Relaxed structures: Ag

In pure Ag, one Ag atom in 36 was replaced by Mg or Zn. All runs used one cell of 36 atoms, in which the atoms and the lattice relaxed.

Mg substituting for Ag in Ag (P63/mmc), 1 in 36, relaxed in PBEsol (VASP):
{"group": "P-6m2", "cell": {"a": 8.592, "c": 9.417}, "sites": [["Ag", "1b", 0, 0, 0.5], ["Ag", "1c", "1/3", "2/3", 0], ["Ag", "1d", "1/3", "2/3", 0.5], ["Ag", "1e", "2/3", "1/3", 0], ["Ag", "1f", "2/3", "1/3", 0.5], ["Ag", "6l", 0.0001, 0.3331, 0], ["Ag", "6m", 0.3336, 0, 0.5], ["Ag", "6n", 0.1112, 0.5556, 0.2498], ["Ag", "6n", 0.1112, 0.2225, 0.2496], ["Ag", "6n", 0.4442, 0.2221, 0.2496], ["Mg", "1a", 0, 0, 0]]}

Zn substituting for Ag in Ag (P63/mmc), 1 in 36, relaxed in PBEsol (VASP):
{"group": "P-6m2", "cell": {"a": 8.575, "c": 9.397}, "sites": [["Ag", "1b", 0, 0, 0.5], ["Ag", "1c", "1/3", "2/3", 0], ["Ag", "1d", "1/3", "2/3", 0.5], ["Ag", "1e", "2/3", "1/3", 0], ["Ag", "1f", "2/3", "1/3", 0.5], ["Ag", "6l", 0.3313, 0.0004, 0], ["Ag", "6m", 0.0007, 0.3333, 0.5], ["Ag", "6n", 0.1102, 0.2204, 0.2469], ["Ag", "6n", 0.111, 0.5555, 0.2494], ["Ag", "6n", 0.4447, 0.2223, 0.2503], ["Zn", "1a", 0, 0, 0]]}
